Crystal record: Pd3WSe5 (R3)

Pd3WSe5 was built from Pt3TeSe5 (R3; itself made from PtSe2 by substitution) by replacing Pt by Pd, then replacing Te by W.

How was it computed?
Structure relaxed by r2SCAN in the program VASP. Also run on that structure: the hybrid HSE06 (VASP). Relaxed separately: PBEsol (VASP) and r2SCAN-L (VASP).

Computing times, on virtual CPUs of a shared Intel Xeon server
Method | k-points | One run
r2SCAN (VASP) | 6×6×6 | not given
r2SCAN (GPAW) | 6×6×6 | 2.8 min on 8 CPUs
PBEsol (VASP) | 6×6×6 | not given
LAK (VASP) | 6×6×6 | not given
r2SCAN-L (VASP) | 6×6×6 | not given
HSE06 (VASP) | 6×6×6 | not given
M06-SX (VASP) | 6×6×6 | not given
PBEsol+DMFT (w2dynamics) | 6×6×6 | not given
One run is the wall time to compute the 9-atom cell from scratch, at fixed geometry with those k-points, plus any analysis of its bands, orbitals and charges, which differs between methods. HSE06 (VASP) takes its exact exchange from every second k-point along each axis. M06-SX (VASP) takes its exact exchange from every second k-point along each axis. DMFT's k-points and times are for primitive cells, which can have fewer atoms, and one run covers its bands and all the iterations of its loop.

An atom moved by 1.3 Å as the cell relaxed, so its bonds may not be those that it was built with. HSE06 tends to make a metal's bands too wide and its moments too large, so a GGA is often nearer to measurement. r2SCAN-L is an orbital-free form of r2SCAN, which takes the density's Laplacian in place of the kinetic energy density. The density of states is a broadened average over interpolated bands, and can be 20% or more from the value at the Fermi level itself.

What does the calculation predict?
Property | r2SCAN | HSE06 | PBEsol | r2SCAN-L
Formation energy (eV/atom) | −0.044 | n/a | −0.081 | −0.038
Volume per atom (Å³) | 19.22 | n/a | 18.31 | 19.62
Density of states at E_F (states/eV per atom) | 0.48 | 0.32 | 0.48 | 0.54

It has no band gap in r2SCAN, and the states at the Fermi level are mainly Pd d and Se p. It has none in HSE06 or M06-SX either. The machine-learned potential SevenNet-0 has no result, as it relaxes the crystal to another structure. Dynamical mean-field theory (PBEsol+DMFT in w2dynamics; U = 5.1 eV and J = 0.7 eV on Pd d; a static U of 3 eV on Se p) describes the paramagnet at 600 K. Such results depend on U and J, and some true Mott insulators stay metals. The paramagnet is a Fermi liquid. It has a mass enhancement of 1.0 and no large unscreened d moment.

Where are the atoms?
Trigonal, R3 (No. 146, hexagonal axes), with a = 6.646 Å, c = 13.566 Å
Se 9b (0.3662, 0.0184, 0.2158), 3a (0, 0, 0.3836), 3a (0, 0, 0.7367)
W 3a (0, 0, 0.1941)
Pd 9b (0.2517, 0.2595, 0.0128)